Relaxed structures: Li2TiSiO5

Biaxial strain was applied to Li2TiSiO5 in the (001) plane. Positive strain is tensile. Indices refer to the conventional cell of the ordered crystal (P4/nmm). The atoms and the rest of the lattice relaxed, so that the only stress is the imposed one.

Li2TiSiO5 (P4/nmm), relaxed in r2SCAN (VASP):
{"group": "P4/nmm", "origin": 2, "cell": {"a": 6.434, "c": 4.373}, "sites": [["Li", "4e", 0, 0, 0.5], ["O", "2c", 0.25, 0.25, 0.7055], ["O", "8i", 0.0449, 0.75, 0.7816], ["Si", "2a", 0.25, 0.75, 0], ["Ti", "2c", 0.25, 0.25, 0.0983]]}

Li2TiSiO5 (P4/nmm), relaxed in PBE (SIESTA):
{"group": "P4/nmm", "origin": 2, "cell": {"a": 6.465, "c": 4.529}, "sites": [["Li", "4e", 0, 0, 0.5], ["O", "2c", 0.25, 0.25, 0.708], ["O", "8i", 0.0435, 0.75, 0.7835], ["Si", "2a", 0.25, 0.75, 0], ["Ti", "2c", 0.25, 0.25, 0.0865]]}

Li2TiSiO5 (P4/nmm), -0.75% biaxial strain in the (001) plane, relaxed in PBEsol (VASP):
{"group": "P4/nmm", "origin": 2, "cell": {"a": 6.385, "c": 4.434}, "sites": [["Li", "4e", 0, 0, 0.5], ["O", "2c", 0.25, 0.25, 0.7084], ["O", "8i", 0.0441, 0.75, 0.7804], ["Si", "2a", 0.25, 0.75, 0], ["Ti", "2c", 0.25, 0.25, 0.0946]]}

Li2TiSiO5 (P4/nmm), -0.75% biaxial strain in the (001) plane, relaxed in r2SCAN (VASP):
{"group": "P4/nmm", "origin": 2, "cell": {"a": 6.385, "c": 4.417}, "sites": [["Li", "4e", 0, 0, 0.5], ["O", "2c", 0.25, 0.25, 0.7068], ["O", "8i", 0.0451, 0.75, 0.7813], ["Si", "2a", 0.25, 0.75, 0], ["Ti", "2c", 0.25, 0.25, 0.0956]]}

Li2TiSiO5 (P4/nmm), -0.75% biaxial strain in the (001) plane, relaxed in PBE (SIESTA):
{"group": "P4/nmm", "origin": 2, "cell": {"a": 6.416, "c": 4.57}, "sites": [["Li", "4e", 0, 0, 0.5], ["O", "2c", 0.25, 0.25, 0.7089], ["O", "8i", 0.0437, 0.75, 0.7832], ["Si", "2a", 0.25, 0.75, 0], ["Ti", "2c", 0.25, 0.25, 0.0843]]}

Li2TiSiO5 (P4/nmm), +0.75% biaxial strain in the (001) plane, relaxed in PBEsol (VASP):
{"group": "P4/nmm", "origin": 2, "cell": {"a": 6.482, "c": 4.34}, "sites": [["Li", "4e", 0, 0, 0.5], ["O", "2c", 0.25, 0.25, 0.7058], ["O", "8i", 0.0437, 0.75, 0.7809], ["Si", "2a", 0.25, 0.75, 0], ["Ti", "2c", 0.25, 0.25, 0.1005]]}

Li2TiSiO5 (P4/nmm), +0.75% biaxial strain in the (001) plane, relaxed in r2SCAN (VASP):
{"group": "P4/nmm", "origin": 2, "cell": {"a": 6.482, "c": 4.331}, "sites": [["Li", "4e", 0, 0, 0.5], ["O", "2c", 0.25, 0.25, 0.7045], ["O", "8i", 0.0447, 0.75, 0.7819], ["Si", "2a", 0.25, 0.75, 0], ["Ti", "2c", 0.25, 0.25, 0.1012]]}

Li2TiSiO5 (P4/nmm), +0.75% biaxial strain in the (001) plane, relaxed in PBE (SIESTA):
{"group": "P4/nmm", "origin": 2, "cell": {"a": 6.513, "c": 4.49}, "sites": [["Li", "4e", 0, 0, 0.5], ["O", "2c", 0.25, 0.25, 0.7069], ["O", "8i", 0.0433, 0.75, 0.784], ["Si", "2a", 0.25, 0.75, 0], ["Ti", "2c", 0.25, 0.25, 0.0885]]}

Li2TiSiO5 (P4/nmm), +1.5% biaxial strain in the (001) plane, relaxed in PBEsol (VASP):
{"group": "P4/nmm", "origin": 2, "cell": {"a": 6.53, "c": 4.29}, "sites": [["Li", "4e", 0, 0, 0.5], ["O", "2c", 0.25, 0.25, 0.7042], ["O", "8i", 0.0434, 0.75, 0.7811], ["Si", "2a", 0.25, 0.75, 0], ["Ti", "2c", 0.25, 0.25, 0.1035]]}

Li2TiSiO5 (P4/nmm), +1.5% biaxial strain in the (001) plane, relaxed in r2SCAN (VASP):
{"group": "P4/nmm", "origin": 2, "cell": {"a": 6.53, "c": 4.283}, "sites": [["Li", "4e", 0, 0, 0.5], ["O", "2c", 0.25, 0.25, 0.7033], ["O", "8i", 0.0445, 0.75, 0.782], ["Si", "2a", 0.25, 0.75, 0], ["Ti", "2c", 0.25, 0.25, 0.1046]]}

Li2TiSiO5 (P4/nmm), +1.5% biaxial strain in the (001) plane, relaxed in PBE (SIESTA):
{"group": "P4/nmm", "origin": 2, "cell": {"a": 6.561, "c": 4.443}, "sites": [["Li", "4e", 0, 0, 0.5], ["O", "2c", 0.25, 0.25, 0.7056], ["O", "8i", 0.043, 0.75, 0.7843], ["Si", "2a", 0.25, 0.75, 0], ["Ti", "2c", 0.25, 0.25, 0.0911]]}

Li2TiSiO5 (P4/nmm), +1.5% biaxial strain in the (001) plane, other dimensions held, relaxed in PBEsol (VASP):
{"group": "P4/nmm", "origin": 2, "cell": {"a": 6.53, "c": 4.389}, "sites": [["Li", "4e", 0, 0, 0.5], ["O", "2c", 0.25, 0.25, 0.709], ["O", "8i", 0.0436, 0.75, 0.7841], ["Si", "2a", 0.25, 0.75, 0], ["Ti", "2c", 0.25, 0.25, 0.0989]]}

Li2TiSiO5 (P4/nmm), +1.5% biaxial strain in the (001) plane, other dimensions held, relaxed in r2SCAN (VASP):
{"group": "P4/nmm", "origin": 2, "cell": {"a": 6.53, "c": 4.377}, "sites": [["Li", "4e", 0, 0, 0.5], ["O", "2c", 0.25, 0.25, 0.7074], ["O", "8i", 0.0446, 0.75, 0.785], ["Si", "2a", 0.25, 0.75, 0], ["Ti", "2c", 0.25, 0.25, 0.0995]]}

Li2TiSiO5 (P4/nmm), +1.5% biaxial strain in the (001) plane, other dimensions held, relaxed in PBE (SIESTA):
{"group": "P4/nmm", "origin": 2, "cell": {"a": 6.561, "c": 4.529}, "sites": [["Li", "4e", 0, 0, 0.5], ["O", "2c", 0.25, 0.25, 0.7095], ["O", "8i", 0.0431, 0.75, 0.7868], ["Si", "2a", 0.25, 0.75, 0], ["Ti", "2c", 0.25, 0.25, 0.0875]]}
